Relaxed structures: Zr

In pure Zr, every Zr atom was replaced by Sc or Ti. Each began in the structure of Zr, and the atoms and the lattice relaxed within its symmetry.

Sc (P63/mmc), relaxed in LDA (CP2K):
{"group": "P6_3/mmc", "cell": {"a": 3.241, "c": 5.026}, "sites": [["Sc", "2d", "1/3", "2/3", 0.75]]}
